Relaxed structures: Y4BSe3

In Y4BSe3, a fraction x of the Se atoms was replaced by S. Every composition used one cell of 8 atoms with 3 of these sites, and the atoms and the lattice relaxed.

Y4BSe3 (Cmmm), relaxed in PBEsol (our DFT code):
{"group": "Cmmm", "cell": {"a": 8.044, "b": 11.23, "c": 3.924}, "sites": [["B", "2c", 0, 0.5, 0.5], ["Se", "2d", 0, 0, 0.5], ["Se", "4e", 0.25, 0.25, 0], ["Y", "4g", 0.221, 0.5, 0], ["Y", "4j", 0, 0.2691, 0.5]]}

Y4BSe3 (Cmmm), relaxed in r2SCAN+SOC (our DFT code):
{"group": "Cmmm", "cell": {"a": 8.153, "b": 11.391, "c": 3.977}, "sites": [["B", "2c", 0, 0.5, 0.5], ["Se", "2d", 0, 0, 0.5], ["Se", "4e", 0.25, 0.25, 0], ["Y", "4g", 0.2193, 0.5, 0], ["Y", "4j", 0, 0.2714, 0.5]]}

Y4BSe3 (Cmmm), relaxed in r2SCAN-L (VASP):
{"group": "Cmmm", "cell": {"a": 8.137, "b": 11.367, "c": 3.964}, "sites": [["B", "2c", 0, 0.5, 0.5], ["Se", "2d", 0, 0, 0.5], ["Se", "4e", 0.25, 0.25, 0], ["Y", "4g", 0.2186, 0.5, 0], ["Y", "4j", 0, 0.2719, 0.5]]}

Y4BSe3 (Cmmm), relaxed in HSE06 (our DFT code):
{"group": "Cmmm", "cell": {"a": 8.123, "b": 11.358, "c": 3.969}, "sites": [["B", "2c", 0, 0.5, 0.5], ["Se", "2d", 0, 0, 0.5], ["Se", "4e", 0.25, 0.25, 0], ["Y", "4g", 0.2192, 0.5, 0], ["Y", "4j", 0, 0.2714, 0.5]]}

Y4BSe3 (Cmmm), relaxed in HSEsol (our DFT code):
{"group": "Cmmm", "cell": {"a": 8.046, "b": 11.25, "c": 3.936}, "sites": [["B", "2c", 0, 0.5, 0.5], ["Se", "2d", 0, 0, 0.5], ["Se", "4e", 0.25, 0.25, 0], ["Y", "4g", 0.2203, 0.5, 0], ["Y", "4j", 0, 0.2702, 0.5]]}

Y4BSe3 (Cmmm), relaxed in LDA (SIESTA):
{"group": "Cmmm", "cell": {"a": 7.996, "b": 11.159, "c": 3.897}, "sites": [["B", "2c", 0, 0.5, 0.5], ["Se", "2d", 0, 0, 0.5], ["Se", "4e", 0.25, 0.25, 0], ["Y", "4g", 0.2208, 0.5, 0], ["Y", "4j", 0, 0.2693, 0.5]]}

Y4BSe2S (Cmmm), relaxed in r2SCAN (our DFT code):
{"group": "Cmmm", "cell": {"a": 8.045, "b": 11.304, "c": 3.956}, "sites": [["B", "2c", 0, 0.5, 0.5], ["S", "2d", 0, 0, 0.5], ["Se", "4e", 0.25, 0.25, 0], ["Y", "4g", 0.2254, 0.5, 0], ["Y", "4j", 0, 0.269, 0.5]]}

Y4BSe2S (Cmmm), relaxed in PBEsol (our DFT code):
{"group": "Cmmm", "cell": {"a": 7.938, "b": 11.138, "c": 3.903}, "sites": [["B", "2c", 0, 0.5, 0.5], ["S", "2d", 0, 0, 0.5], ["Se", "4e", 0.25, 0.25, 0], ["Y", "4g", 0.2278, 0.5, 0], ["Y", "4j", 0, 0.266, 0.5]]}

Y4BSe2S (Cmmm), relaxed in r2SCAN+SOC (our DFT code):
{"group": "Cmmm", "cell": {"a": 8.045, "b": 11.303, "c": 3.956}, "sites": [["B", "2c", 0, 0.5, 0.5], ["S", "2d", 0, 0, 0.5], ["Se", "4e", 0.25, 0.25, 0], ["Y", "4g", 0.2254, 0.5, 0], ["Y", "4j", 0, 0.269, 0.5]]}

Y4BSe2S (Cmmm), relaxed in HSE06 (our DFT code):
{"group": "Cmmm", "cell": {"a": 8.015, "b": 11.273, "c": 3.948}, "sites": [["B", "2c", 0, 0.5, 0.5], ["S", "2d", 0, 0, 0.5], ["Se", "4e", 0.25, 0.25, 0], ["Y", "4g", 0.2253, 0.5, 0], ["Y", "4j", 0, 0.2693, 0.5]]}

Y4BSe2S (Cmmm), relaxed in HSEsol (our DFT code):
{"group": "Cmmm", "cell": {"a": 7.941, "b": 11.165, "c": 3.916}, "sites": [["B", "2c", 0, 0.5, 0.5], ["S", "2d", 0, 0, 0.5], ["Se", "4e", 0.25, 0.25, 0], ["Y", "4g", 0.2264, 0.5, 0], ["Y", "4j", 0, 0.2679, 0.5]]}

Y4BSe2S (Cmmm), relaxed in LDA (SIESTA):
{"group": "Cmmm", "cell": {"a": 7.885, "b": 11.066, "c": 3.878}, "sites": [["B", "2c", 0, 0.5, 0.5], ["S", "2d", 0, 0, 0.5], ["Se", "4e", 0.25, 0.25, 0], ["Y", "4g", 0.2282, 0.5, 0], ["Y", "4j", 0, 0.2661, 0.5]]}

Y4BSeS2 (Cmmm), relaxed in PBEsol (our DFT code):
{"group": "Cmmm", "cell": {"a": 7.861, "b": 10.973, "c": 3.846}, "sites": [["B", "2c", 0, 0.5, 0.5], ["S", "4e", 0.25, 0.25, 0], ["Se", "2d", 0, 0, 0.5], ["Y", "4g", 0.2235, 0.5, 0], ["Y", "4j", 0, 0.2662, 0.5]]}

Y4BSeS2 (Cmmm), relaxed in r2SCAN+SOC (our DFT code):
{"group": "Cmmm", "cell": {"a": 7.972, "b": 11.125, "c": 3.898}, "sites": [["B", "2c", 0, 0.5, 0.5], ["S", "4e", 0.25, 0.25, 0], ["Se", "2d", 0, 0, 0.5], ["Y", "4g", 0.2214, 0.5, 0], ["Y", "4j", 0, 0.2682, 0.5]]}

Y4BSeS2 (Cmmm), relaxed in HSE06 (our DFT code):
{"group": "Cmmm", "cell": {"a": 7.941, "b": 11.09, "c": 3.892}, "sites": [["B", "2c", 0, 0.5, 0.5], ["S", "4e", 0.25, 0.25, 0], ["Se", "2d", 0, 0, 0.5], ["Y", "4g", 0.2212, 0.5, 0], ["Y", "4j", 0, 0.2683, 0.5]]}

Y4BSeS2 (Cmmm), relaxed in HSEsol (our DFT code):
{"group": "Cmmm", "cell": {"a": 7.868, "b": 10.994, "c": 3.86}, "sites": [["B", "2c", 0, 0.5, 0.5], ["S", "4e", 0.25, 0.25, 0], ["Se", "2d", 0, 0, 0.5], ["Y", "4g", 0.2223, 0.5, 0], ["Y", "4j", 0, 0.2673, 0.5]]}

Y4BS3 (Cmmm), relaxed in PBEsol (our DFT code):
{"group": "Cmmm", "cell": {"a": 7.752, "b": 10.867, "c": 3.818}, "sites": [["B", "2c", 0, 0.5, 0.5], ["S", "2d", 0, 0, 0.5], ["S", "4e", 0.25, 0.25, 0], ["Y", "4g", 0.2303, 0.5, 0], ["Y", "4j", 0, 0.2628, 0.5]]}

Y4BS3 (Cmmm), relaxed in r2SCAN+SOC (our DFT code):
{"group": "Cmmm", "cell": {"a": 7.859, "b": 11.019, "c": 3.873}, "sites": [["B", "2c", 0, 0.5, 0.5], ["S", "2d", 0, 0, 0.5], ["S", "4e", 0.25, 0.25, 0], ["Y", "4g", 0.2275, 0.5, 0], ["Y", "4j", 0, 0.2651, 0.5]]}

Y4BS3 (Cmmm), relaxed in r2SCAN-L (VASP):
{"group": "Cmmm", "cell": {"a": 7.833, "b": 10.981, "c": 3.859}, "sites": [["B", "2c", 0, 0.5, 0.5], ["S", "2d", 0, 0, 0.5], ["S", "4e", 0.25, 0.25, 0], ["Y", "4g", 0.2271, 0.5, 0], ["Y", "4j", 0, 0.2652, 0.5]]}

Y4BS3 (Cmmm), relaxed in HSE06 (our DFT code):
{"group": "Cmmm", "cell": {"a": 7.83, "b": 10.984, "c": 3.867}, "sites": [["B", "2c", 0, 0.5, 0.5], ["S", "2d", 0, 0, 0.5], ["S", "4e", 0.25, 0.25, 0], ["Y", "4g", 0.2271, 0.5, 0], ["Y", "4j", 0, 0.2654, 0.5]]}

Y4BS3 (Cmmm), relaxed in HSEsol (our DFT code):
{"group": "Cmmm", "cell": {"a": 7.759, "b": 10.889, "c": 3.835}, "sites": [["B", "2c", 0, 0.5, 0.5], ["S", "2d", 0, 0, 0.5], ["S", "4e", 0.25, 0.25, 0], ["Y", "4g", 0.2284, 0.5, 0], ["Y", "4j", 0, 0.2643, 0.5]]}
